Relaxed structures from a DFT study of GaN (P63mc) with Se on 6.25% of the N sites (2.7×10²¹ cm⁻³); periodic array of neutral dopants, at the undoped r2SCAN lattice

They can include metastable forms, forms that only their symmetry keeps from distorting, and reference structures, such as a clean host or a free molecule. Many lattices were held, and may come from another functional.

A doped cell (Ga16N15Se), relaxed in r2SCAN on the undoped crystal's lattice:
{"group": "P3m1", "cell": {"a": 6.368, "c": 10.369}, "sites": [["Ga", "1a", 0, 0, 0.2485], ["Ga", "1a", 0, 0, 0.7518], ["Ga", "1b", "1/3", "2/3", 0.0353], ["Ga", "1b", "1/3", "2/3", 0.4972], ["Ga", "3d", 0.3295, 0.1647, 0.4961], ["Ga", "3d", 0.3326, 0.1663, 0.0027], ["Ga", "3d", 0.5023, 0.0046, 0.255], ["Ga", "3d", 0.5292, 0.0585, 0.7354], ["N", "1a", 0, 0, 0.0634], ["N", "1a", 0, 0, 0.563], ["N", "1b", "1/3", "2/3", 0.3081], ["N", "3d", 0.3247, 0.1624, 0.8168], ["N", "3d", 0.3299, 0.165, 0.3114], ["N", "3d", 0.5006, 0.0012, 0.5518], ["N", "3d", 0.5036, 0.0073, 0.0687], ["Se", "1b", "1/3", "2/3", 0.8116]]}
